Computed properties of PbZrO2Se (P4/mmm)

PbZrO2Se was built from PbTiO2S (Pmm2; itself made from PbTiO3 by substitution) by replacing S by Se, then replacing Ti by Zr.

How was it computed?
PBEsol: plane-wave DFT (VASP), gave the structure
MACE-MPA-0: machine-learned potential, relaxed for itself
r2SCAN+rVV10: meta-GGA DFT (VASP), at the PBEsol geometry

Computing times, on virtual CPUs of a shared server
Method | k-points | One run
PBEsol (VASP) | 10×7×8 | 2.6 min on 1 CPU
r2SCAN+rVV10 (VASP) | 10×7×8 | 4.7 min on 2 CPUs
MACE-MPA-0 | n/a | under 1 s on 1 CPU
One run is the wall time to compute the 5-atom cell from scratch, at fixed geometry with those k-points, plus any analysis of its bands, orbitals and charges, which differs between methods.

The cell's proportions changed by 27% as it relaxed. A machine-learned potential finds that this structure, once disturbed, distorts and gains at least 173 meV per atom. Spin-orbit coupling is left out of the properties listed below, though the crystal holds Pb.

Where are the atoms?
data_PbZrO2Se
_symmetry_space_group_name_H-M 'P4/mmm'
_symmetry_Int_Tables_number 123
_cell_length_a 4.141
_cell_length_b 4.141
_cell_length_c 5.425
_cell_angle_alpha 90
_cell_angle_beta 90
_cell_angle_gamma 90
loop_
_atom_site_label
_atom_site_fract_x
_atom_site_fract_y
_atom_site_fract_z
O1 0 0.5 0.5
Se1 0.5 0.5 0
Zr1 0.5 0.5 0.5
Pb1 0 0 0

Zr has 4 O at 2.07 and 2 Se at 2.71 Å; Pb has 4 Se at 2.93 Å.

What does the calculation predict?
Property | Method and value
Band gap (eV) | PBEsol gives 0.90, r2SCAN+rVV10 gives 1.28
Formation energy (eV/atom) | PBEsol gives −1.896, MACE-MPA-0 gives −1.924
Volume per atom (Å³) | PBEsol gives 18.60, MACE-MPA-0 gives 19.76
Bulk modulus (GPa) | MACE-MPA-0 gives 101
Harmonic-mean electron mass (m_e) | PBEsol gives 0.129
Harmonic-mean hole mass (m_e) | PBEsol gives 0.17

In PBEsol the gap is indirect; the valence edge is mainly Se p and Pb s; the conduction edge is mainly Pb p.

What is known of its stability?
At 0 K, MACE-MPA-0 finds it unstable, with imaginary vibration at the zone centre (down to 142i cm⁻¹).